Relaxed structures: Ca2Al2O5

In Ca2Al2O5, one Ca atom in 8 was replaced by Ti or Nb. All runs used one cell of 36 atoms, in which the atoms and the lattice relaxed.

Ti substituting for Ca in Ca2Al2O5 (Ima2), 1 in 8, spin-polarized, relaxed in HSE06:
36
Lattice="0.0102 5.3985 -5.2239 -0.0102 -5.4107 -5.2364 -7.1073 2.6858 -2.612" pbc="T T T"
O -3.545 0.729 -11.103
O -5.09 3.002 -10.745
Al -7.009 2.686 -10.506
Al -3.586 2.299 -10.244
O -6.903 1.366 -9.181
O -0.153 1.369 -9.189
O -3.684 2.007 -8.485
O -5.114 -0.373 -8.007
O -2.048 -0.277 -7.987
Ca -5.576 -2.597 -7.872
Al -7.06 -0.02 -7.893
Ca -1.552 2.795 -7.872
O -5.074 4.999 -7.921
Ca -1.552 -2.539 -7.845
Al -3.617 0.436 -7.653
Ti -5.716 2.905 -7.674
O -6.909 1.338 -6.593
O -0.074 1.31 -6.565
O -6.955 6.707 -6.564
O -3.556 0.718 -5.891
O -5.085 3.002 -5.408
O -1.985 2.986 -5.368
O -2.022 -2.396 -5.336
Ca -1.51 -0.158 -5.286
Al 0 2.696 -5.276
Ca -5.566 -0.162 -5.227
Ca -5.561 5.243 -5.228
Ca -1.516 5.271 -5.198
Al -3.543 2.271 -5.047
O -6.934 1.333 -3.963
O -0.148 1.338 -3.977
O -3.552 1.904 -3.293
O -1.984 -0.341 -2.729
Al -0.039 -0.016 -2.649
Al -3.541 0.364 -2.393
O -0.162 1.341 -1.358

Ti substituting for Ca in Ca2Al2O5 (Ima2), 1 in 8, spin-polarized, relaxed in PBEsol:
36
Lattice="0.0124 5.395 -5.2189 -0.0093 -5.4088 -5.2332 -7.0758 2.6831 -2.6074" pbc="T T T"
O -3.527 0.717 -11.085
O -5.066 3.013 -10.76
Al -6.99 2.683 -10.492
Al -3.565 2.305 -10.237
O -6.845 1.38 -9.154
O -0.162 1.37 -9.179
O -3.666 2.019 -8.471
O -5.09 -0.396 -8.018
O -2.017 -0.28 -7.978
Ca -5.551 -2.597 -7.855
Al -7.035 -0.022 -7.886
Ca -1.545 2.792 -7.858
O -5.067 4.972 -7.906
Ca -1.549 -2.542 -7.843
Ti -5.709 2.903 -7.658
Al -3.601 0.435 -7.647
O -6.863 1.333 -6.583
O -0.07 1.309 -6.554
O -6.92 6.695 -6.545
O -3.537 0.701 -5.876
O -5.081 3.006 -5.428
O -1.97 2.998 -5.369
O -1.994 -2.391 -5.344
Ca -1.495 -0.16 -5.275
Al 0.007 2.696 -5.269
Ca -5.541 -0.168 -5.222
Ca -5.535 5.243 -5.215
Ca -1.506 5.269 -5.195
Al -3.532 2.273 -5.053
O -6.89 1.335 -3.951
O -0.15 1.333 -3.975
O -3.544 1.904 -3.287
O -1.968 -0.356 -2.734
Al -0.028 -0.017 -2.644
Al -3.529 0.35 -2.391
O -0.171 1.344 -1.359

Ti substituting for Ca in Ca2Al2O5 (Ima2), 1 in 8, spin-polarized, relaxed in r2SCAN:
36
Lattice="0.0102 5.3968 -5.2237 -0.0093 -5.4082 -5.2355 -7.1091 2.6855 -2.6113" pbc="T T T"
O -3.545 0.729 -11.102
O -5.09 3.004 -10.748
Al -7.011 2.686 -10.504
Al -3.585 2.303 -10.244
O -6.898 1.37 -9.176
O -0.153 1.37 -9.186
O -3.686 2.007 -8.485
O -5.115 -0.376 -8.007
O -2.041 -0.273 -7.984
Ca -5.575 -2.599 -7.872
Al -7.063 -0.02 -7.892
Ca -1.554 2.789 -7.87
O -5.081 4.998 -7.919
Ca -1.553 -2.541 -7.847
Al -3.617 0.434 -7.653
Ti -5.724 2.901 -7.678
O -6.909 1.339 -6.591
O -0.073 1.31 -6.562
O -6.956 6.705 -6.561
O -3.556 0.719 -5.892
O -5.093 2.999 -5.403
O -1.983 2.986 -5.365
O -2.016 -2.398 -5.335
Ca -1.511 -0.154 -5.284
Al 0.001 2.697 -5.275
Ca -5.565 -0.157 -5.228
Ca -5.561 5.245 -5.228
Ca -1.516 5.274 -5.2
Al -3.545 2.273 -5.047
O -6.937 1.334 -3.961
O -0.148 1.338 -3.975
O -3.553 1.901 -3.293
O -1.982 -0.342 -2.729
Al -0.037 -0.016 -2.647
Al -3.542 0.359 -2.393
O -0.164 1.342 -1.358

Nb substituting for Ca in Ca2Al2O5 (Ima2), 1 in 8, spin-polarized, relaxed in HSE06:
36
Lattice="0.0125 5.4215 -5.2586 -0.0113 -5.4152 -5.2522 -7.1213 2.6945 -2.6283" pbc="T T T"
O -3.558 0.741 -11.19
O -5.116 3.007 -10.762
Al -7.023 2.699 -10.555
Al -3.59 2.31 -10.321
O -7.019 1.314 -9.294
O -0.156 1.394 -9.232
O -3.669 1.97 -8.571
O -5.079 5.114 -8.096
O -5.146 -0.364 -8.042
O -2.078 -0.28 -8.049
Ca -5.604 -2.601 -7.924
Ca -1.548 -2.521 -7.9
Al -7.1 -0.01 -7.941
Ca -1.577 2.804 -7.926
Al -3.637 0.428 -7.681
Nb -5.478 3.018 -7.51
O -0.108 1.327 -6.613
O -6.88 1.375 -6.649
O -6.955 6.746 -6.64
O -3.552 0.719 -5.914
O -1.976 2.983 -5.358
O -2.031 -2.394 -5.327
Ca -5.593 -0.157 -5.267
Ca -1.468 -0.152 -5.332
Al -0.015 2.723 -5.334
O -5.108 3.002 -5.309
Ca -5.579 5.285 -5.219
Ca -1.535 5.291 -5.198
Al -3.536 2.267 -5.054
O -7.01 1.33 -4.008
O -0.07 1.363 -3.986
O -3.542 1.939 -3.294
O -1.987 -0.326 -2.804
Al -0.093 -0.02 -2.639
Al -3.536 0.385 -2.433
O -0.202 1.324 -1.356

Nb substituting for Ca in Ca2Al2O5 (Ima2), 1 in 8, spin-polarized, relaxed in PBEsol:
36
Lattice="0.0179 5.4176 -5.2607 -0.0144 -5.4037 -5.2465 -7.0943 2.6869 -2.6278" pbc="T T T"
O -3.541 0.74 -11.188
O -5.101 3.024 -10.775
Al -7.015 2.699 -10.549
Al -3.572 2.324 -10.329
O -6.996 1.309 -9.294
O -0.169 1.415 -9.22
O -3.673 1.977 -8.573
O -5.131 -0.383 -8.052
O -2.049 -0.27 -8.054
O -5.069 5.092 -8.13
Ca -5.588 -2.599 -7.91
Ca -1.543 -2.517 -7.913
Al -7.088 -0.007 -7.938
Ca -1.592 2.805 -7.905
Al -3.626 0.426 -7.677
Nb -5.419 3.033 -7.475
O -6.81 1.396 -6.663
O -0.112 1.321 -6.6
O -6.911 6.739 -6.642
O -3.533 0.692 -5.899
O -2.011 -2.373 -5.316
Ca -5.582 -0.159 -5.275
Ca -1.452 -0.143 -5.319
Al -0.001 2.722 -5.334
O -5.128 2.986 -5.292
O -1.953 2.982 -5.331
Ca -5.547 5.283 -5.204
Ca -1.523 5.288 -5.2
Al -3.529 2.265 -5.064
O -6.992 1.318 -4.009
O -0.037 1.369 -3.98
O -3.538 1.938 -3.289
O -1.964 -0.332 -2.837
Al -0.079 -0.019 -2.633
Al -3.523 0.362 -2.44
O -0.221 1.32 -1.349

Nb substituting for Ca in Ca2Al2O5 (Ima2), 1 in 8, spin-polarized, relaxed in r2SCAN:
36
Lattice="0.0127 5.4224 -5.2622 -0.0096 -5.4092 -5.2488 -7.1242 2.6959 -2.6288" pbc="T T T"
O -3.559 0.75 -11.198
O -5.119 3.019 -10.757
Al -7.03 2.708 -10.553
Al -3.588 2.319 -10.329
O -7.016 1.326 -9.287
O -0.159 1.4 -9.232
O -3.668 1.959 -8.583
O -5.088 5.123 -8.113
O -5.149 -0.363 -8.036
O -2.069 -0.279 -8.047
Ca -5.605 -2.599 -7.92
Ca -1.545 -2.522 -7.906
Al -7.107 -0.004 -7.938
Ca -1.585 2.807 -7.925
Al -3.633 0.423 -7.681
Nb -5.457 3.022 -7.509
O -0.115 1.335 -6.615
O -6.878 1.381 -6.647
O -6.952 6.748 -6.639
O -3.551 0.72 -5.914
O -2.026 -2.388 -5.324
Ca -5.597 -0.148 -5.271
Ca -1.468 -0.142 -5.328
Al -0.013 2.726 -5.336
O -5.124 2.996 -5.298
O -1.972 2.984 -5.345
Ca -5.577 5.292 -5.217
Ca -1.537 5.296 -5.204
Al -3.54 2.273 -5.055
O -7.022 1.336 -4.005
O -0.058 1.365 -3.987
O -3.546 1.942 -3.295
O -1.983 -0.319 -2.815
Al -0.09 -0.018 -2.638
Al -3.538 0.382 -2.44
O -0.206 1.327 -1.356
